Relaxed structures: Ga2Al2BAs5

Films of Ga2Al2BAs5 with (11-20) faces were cut to different thicknesses. Each has the bulk's composition, and bare surfaces. Indices refer to the conventional cell of the ordered crystal (R3m). The in-plane lattice was held at the bulk's, and all atoms relaxed.

The (11-20) surface of Ga2Al2BAs5 (R3m), 3.9 Å film, relaxed in HSE06:
20
Lattice="16.1785 -0.0025 0 -0.9409 6.6956 0 0 0 14.9445" pbc="T T F"
As 15.053 1.387 6.188
As 8.37 2.382 6.166
As 11.227 5.255 6.159
As 4.452 6.244 6.269
As 2.039 3.938 6.955
Ga 6.246 1.65 7.126
Ga 12.94 0.648 7.173
Al 9.144 4.464 7.179
B 2.696 5.865 7.214
Al -0.26 3.306 7.404
Al -0.73 6.654 7.541
B 3.166 2.517 7.731
Al 9.615 1.116 7.765
Ga 12.47 3.996 7.771
Ga 5.775 4.998 7.819
As 2.51 0.591 7.99
As 4.922 2.896 8.676
As 11.698 1.908 8.786
As 14.583 4.735 8.757
As 7.9 5.73 8.778

The (11-20) surface of Ga2Al2BAs5 (R3m), 3.9 Å film, relaxed in PBEsol:
20
Lattice="16.1378 0.0005 0 -0.9373 6.6699 0 0 0 14.9445" pbc="T T F"
As 8.344 2.374 6.145
As 14.999 1.392 6.172
As 11.187 5.26 6.152
As 4.449 6.215 6.261
As 2.038 3.928 6.968
Ga 6.246 1.632 7.141
Ga 12.902 0.661 7.19
Al 9.133 4.428 7.212
B 2.703 5.839 7.218
Al -0.266 3.293 7.413
Al -0.735 6.627 7.531
Al 9.601 1.093 7.732
B 3.171 2.504 7.726
Ga 12.434 3.996 7.754
Ga 5.777 4.967 7.804
As 2.507 0.593 7.977
As 4.918 2.88 8.683
As 11.655 1.925 8.792
As 14.53 4.727 8.772
As 7.875 5.709 8.8

The (11-20) surface of Ga2Al2BAs5 (R3m), 3.9 Å film, relaxed in r2SCAN:
20
Lattice="16.1407 -0.0057 0 -0.94 6.6895 0 0 0 14.9445" pbc="T T F"
As 15.01 1.388 6.19
As 8.351 2.376 6.17
As 11.204 5.248 6.165
As 4.45 6.238 6.276
As 2.03 3.931 6.96
Ga 6.237 1.646 7.126
Ga 12.906 0.646 7.169
Al 9.121 4.458 7.175
B 2.692 5.854 7.215
Al -0.268 3.307 7.404
Al -0.738 6.652 7.54
B 3.162 2.509 7.73
Al 9.591 1.113 7.77
Ga 12.436 3.991 7.776
Ga 5.767 4.991 7.818
As 2.5 0.587 7.984
As 4.92 2.893 8.668
As 11.674 1.903 8.779
As 14.54 4.733 8.754
As 7.881 5.721 8.775

The (11-20) surface of Ga2Al2BAs5 (R3m), 3.9 Å film, relaxed in r2SCAN+rVV10:
20
Lattice="16.1037 -0.0037 0 -0.9371 6.6683 0 0 0 14.9445" pbc="T T F"
As 14.971 1.388 6.185
As 8.333 2.368 6.163
As 11.178 5.236 6.16
As 4.445 6.218 6.271
As 2.027 3.916 6.955
Ga 6.225 1.642 7.127
Ga 12.874 0.649 7.171
Al 9.101 4.444 7.176
B 2.689 5.833 7.212
Al -0.27 3.298 7.406
Al -0.738 6.632 7.539
B 3.158 2.499 7.732
Al 9.57 1.109 7.769
Ga 12.405 3.983 7.774
Ga 5.757 4.976 7.818
As 2.496 0.582 7.99
As 4.913 2.884 8.673
As 11.646 1.902 8.784
As 14.502 4.722 8.759
As 7.865 5.702 8.781

The (11-20) surface of Ga2Al2BAs5 (R3m), 5.8 Å film, relaxed in HSE06:
30
Lattice="16.1785 -0.0025 0 -0.9409 6.6956 0 0 0 16.889" pbc="T T F"
As 11.437 4.974 6.135
As 15.309 1.055 6.173
As 8.544 2.165 6.186
As 4.414 6.225 6.316
Ga 12.981 0.541 6.753
Ga 6.231 1.71 6.799
Al 9.155 4.425 6.777
Al -0.388 3.257 6.937
As 1.982 3.989 7.193
B 2.817 5.939 7.579
Al -0.004 0.373 8.445
As 2.449 0.647 8.445
Al 9.304 1.443 8.445
As 11.759 1.813 8.445
B 3.045 2.643 8.445
As 5.044 3.077 8.445
Ga 12.103 4.263 8.445
As 14.535 4.674 8.445
Ga 5.489 5.523 8.445
As 7.977 5.71 8.445
B 2.817 5.939 9.311
As 1.982 3.989 9.697
Al -0.388 3.257 9.952
Ga 12.981 0.541 10.136
Ga 6.231 1.71 10.09
Al 9.155 4.425 10.113
As 4.414 6.225 10.573
As 15.309 1.055 10.716
As 8.544 2.165 10.703
As 11.437 4.974 10.754

The (11-20) surface of Ga2Al2BAs5 (R3m), 5.8 Å film, relaxed in PBEsol:
30
Lattice="16.1378 0.0005 0 -0.9373 6.6699 0 0 0 16.889" pbc="T T F"
As 11.418 4.943 6.133
As 15.268 1.036 6.164
As 8.531 2.135 6.171
As 4.401 6.2 6.31
Ga 12.947 0.532 6.766
Ga 6.231 1.7 6.819
Al 9.139 4.391 6.798
Al -0.393 3.234 6.956
As 1.988 3.983 7.185
B 2.811 5.929 7.571
Al -0.018 0.401 8.445
As 2.447 0.66 8.445
Al 9.263 1.457 8.445
As 11.724 1.813 8.445
B 3.051 2.648 8.445
As 5.045 3.082 8.445
Ga 12.054 4.263 8.445
As 14.482 4.676 8.445
Ga 5.466 5.529 8.445
As 7.945 5.694 8.445
B 2.811 5.929 9.318
As 1.988 3.983 9.704
Al -0.393 3.234 9.933
Ga 12.947 0.532 10.123
Ga 6.231 1.7 10.07
Al 9.139 4.391 10.091
As 4.401 6.2 10.579
As 15.268 1.036 10.725
As 8.531 2.135 10.718
As 11.418 4.943 10.756

The (11-20) surface of Ga2Al2BAs5 (R3m), 5.8 Å film, relaxed in r2SCAN:
30
Lattice="16.1407 -0.0057 0 -0.94 6.6895 0 0 0 16.889" pbc="T T F"
As 11.408 4.971 6.141
As 15.262 1.053 6.175
As 8.524 2.158 6.187
As 4.413 6.219 6.319
Ga 12.944 0.54 6.75
Ga 6.224 1.705 6.8
Al 9.128 4.418 6.77
Al -0.395 3.256 6.936
As 1.975 3.982 7.187
B 2.814 5.934 7.578
Al -0.015 0.374 8.445
As 2.439 0.648 8.445
Al 9.284 1.438 8.445
As 11.734 1.81 8.445
B 3.045 2.637 8.445
As 5.045 3.069 8.445
Ga 12.07 4.257 8.445
As 14.494 4.667 8.445
Ga 5.486 5.512 8.445
As 7.961 5.701 8.445
B 2.814 5.934 9.311
As 1.975 3.982 9.702
Al -0.395 3.256 9.953
Ga 12.944 0.54 10.139
Ga 6.224 1.705 10.089
Al 9.128 4.418 10.119
As 4.413 6.219 10.57
As 15.262 1.053 10.714
As 8.524 2.158 10.702
As 11.408 4.971 10.748

The (11-20) surface of Ga2Al2BAs5 (R3m), 5.8 Å film, relaxed in r2SCAN+rVV10:
30
Lattice="16.1037 -0.0037 0 -0.9371 6.6683 0 0 0 16.889" pbc="T T F"
As 11.386 4.954 6.141
As 15.228 1.05 6.173
As 8.508 2.145 6.185
As 4.406 6.199 6.319
Ga 12.913 0.541 6.751
Ga 6.211 1.702 6.803
Al 9.106 4.404 6.766
Al -0.398 3.249 6.934
As 1.971 3.969 7.187
B 2.808 5.914 7.577
Al -0.018 0.379 8.445
As 2.432 0.646 8.445
Al 9.262 1.435 8.445
As 11.708 1.808 8.445
B 3.041 2.628 8.445
As 5.038 3.064 8.445
Ga 12.039 4.25 8.445
As 14.456 4.658 8.445
Ga 5.474 5.502 8.445
As 7.945 5.681 8.445
B 2.808 5.914 9.312
As 1.971 3.969 9.702
Al -0.398 3.249 9.955
Ga 12.913 0.541 10.138
Ga 6.211 1.702 10.086
Al 9.106 4.404 10.123
As 4.406 6.199 10.57
As 15.228 1.05 10.716
As 8.508 2.145 10.704
As 11.386 4.954 10.748

The (11-20) surface of Ga2Al2BAs5 (R3m), 7.8 Å film, relaxed in HSE06:
40
Lattice="16.1785 -0.0025 0 -0.9409 6.6956 0 0 0 18.8335" pbc="T T F"
As 15.392 1.05 6.136
As 8.424 2.269 6.117
As 11.464 4.999 6.117
As 4.356 6.243 6.225
Ga 13.104 0.517 6.841
As 2.223 3.838 6.834
Al 9.189 4.458 6.835
Ga 6.148 1.747 6.852
Al -0.126 3.193 7.059
B 2.633 5.884 7.235
Al 0.067 0.172 8.275
Al 9.311 1.442 8.255
Ga 12.263 4.166 8.303
Ga 5.482 5.383 8.269
As 11.762 1.772 8.439
As 7.921 5.738 8.448
As 2.562 0.446 8.521
As 4.963 3.022 8.533
As 14.704 4.513 8.528
B 2.914 2.732 8.558
As 15.175 1.165 10.305
As 2.092 3.794 10.312
B 2.444 6.08 10.275
As 4.492 6.37 10.301
As 8.391 2.39 10.386
As 11.292 5.119 10.395
Ga 12.734 0.818 10.53
Ga 5.952 2.035 10.564
Al -0.404 3.52 10.558
Al 8.84 4.79 10.579
B 3.104 2.536 11.598
Al -0.596 6.541 11.774
As 2.693 0.491 11.999
Al 9.66 1.111 11.999
Ga 12.634 3.865 11.993
Ga 5.677 5.095 11.981
As 4.826 2.895 12.609
As 11.935 1.651 12.717
As 14.922 4.397 12.698
As 7.954 5.616 12.716

The (11-20) surface of Ga2Al2BAs5 (R3m), 7.8 Å film, relaxed in PBEsol:
40
Lattice="16.1378 0.0005 0 -0.9373 6.6699 0 0 0 18.8335" pbc="T T F"
As 15.351 1.046 6.12
As 8.4 2.25 6.099
As 11.453 4.979 6.117
As 4.343 6.207 6.219
Ga 13.078 0.515 6.863
Ga 6.139 1.728 6.869
As 2.226 3.834 6.857
Al 9.182 4.427 6.857
Al -0.125 3.169 7.096
B 2.63 5.865 7.25
Al 9.273 1.446 8.246
Al 0.062 0.186 8.269
Ga 12.222 4.166 8.311
Ga 5.468 5.368 8.262
As 11.724 1.775 8.441
As 2.559 0.454 8.522
As 4.954 3.012 8.542
As 14.654 4.511 8.543
As 7.899 5.717 8.454
B 2.912 2.714 8.571
As 15.123 1.176 10.29
As 2.09 3.789 10.311
B 2.443 6.049 10.262
As 4.486 6.347 10.292
As 8.368 2.382 10.38
As 11.255 5.11 10.393
Ga 12.691 0.831 10.522
Ga 5.937 2.033 10.571
Al -0.406 3.521 10.565
Al 8.805 4.781 10.587
B 3.099 2.53 11.584
Al -0.593 6.504 11.737
As 2.695 0.499 11.976
Al 9.65 1.092 11.976
Ga 12.61 3.85 11.971
Ga 5.671 5.063 11.964
As 4.811 2.872 12.614
As 11.922 1.644 12.717
As 14.882 4.381 12.713
As 7.931 5.585 12.735

The (11-20) surface of Ga2Al2BAs5 (R3m), 7.8 Å film, relaxed in r2SCAN:
40
Lattice="16.1407 -0.0057 0 -0.94 6.6895 0 0 0 18.8335" pbc="T T F"
As 15.348 1.04 6.138
As 8.403 2.263 6.122
As 11.441 4.992 6.127
As 4.359 6.241 6.231
Ga 13.068 0.514 6.838
As 2.208 3.833 6.823
Al 9.164 4.453 6.825
Ga 6.136 1.749 6.855
Al -0.137 3.191 7.041
B 2.624 5.873 7.219
Al 0.059 0.17 8.278
Al 9.29 1.438 8.257
Ga 12.235 4.159 8.31
Ga 5.475 5.383 8.274
As 11.737 1.768 8.435
As 7.907 5.73 8.444
As 2.553 0.438 8.508
B 2.909 2.734 8.55
As 4.959 3.026 8.531
As 14.669 4.502 8.521
As 15.139 1.157 10.313
As 2.082 3.783 10.325
B 2.439 6.079 10.284
As 4.489 6.37 10.303
As 8.377 2.385 10.39
As 11.267 5.113 10.398
Ga 12.705 0.814 10.524
Ga 5.945 2.038 10.56
Al -0.411 3.515 10.556
Al 8.82 4.782 10.577
B 3.094 2.528 11.615
Al -0.607 6.536 11.793
As 2.678 0.488 12.011
Al 9.634 1.108 12.009
Ga 12.598 3.859 11.995
Ga 5.666 5.094 11.978
As 4.829 2.896 12.603
As 11.911 1.647 12.706
As 14.878 4.385 12.695
As 7.933 5.607 12.712

The (11-20) surface of Ga2Al2BAs5 (R3m), 7.8 Å film, relaxed in r2SCAN+rVV10:
40
Lattice="16.1037 -0.0037 0 -0.9371 6.6683 0 0 0 18.8335" pbc="T T F"
As 15.313 1.037 6.136
As 8.384 2.253 6.12
As 11.419 4.975 6.128
As 4.353 6.221 6.229
Ga 13.039 0.515 6.843
As 2.206 3.817 6.825
Al 9.144 4.441 6.825
Ga 6.122 1.745 6.86
Al -0.139 3.182 7.042
B 2.62 5.855 7.219
Al 0.059 0.172 8.276
Al 9.267 1.436 8.256
Ga 12.205 4.151 8.312
Ga 5.463 5.37 8.272
As 11.709 1.765 8.438
As 7.889 5.712 8.447
As 2.547 0.438 8.511
As 4.949 3.018 8.535
As 14.633 4.491 8.527
B 2.902 2.721 8.554
As 15.102 1.156 10.307
As 2.079 3.773 10.323
B 2.433 6.055 10.28
As 4.481 6.352 10.298
As 8.358 2.378 10.386
As 11.241 5.099 10.396
Ga 12.674 0.817 10.521
Ga 5.931 2.036 10.561
Al -0.409 3.506 10.558
Al 8.798 4.77 10.577
B 3.089 2.52 11.614
Al -0.608 6.516 11.791
As 2.674 0.483 12.008
Al 9.612 1.107 12.008
Ga 12.57 3.849 11.99
Ga 5.653 5.08 11.974
As 4.822 2.887 12.605
As 11.888 1.641 12.705
As 14.844 4.371 12.698
As 7.915 5.587 12.713
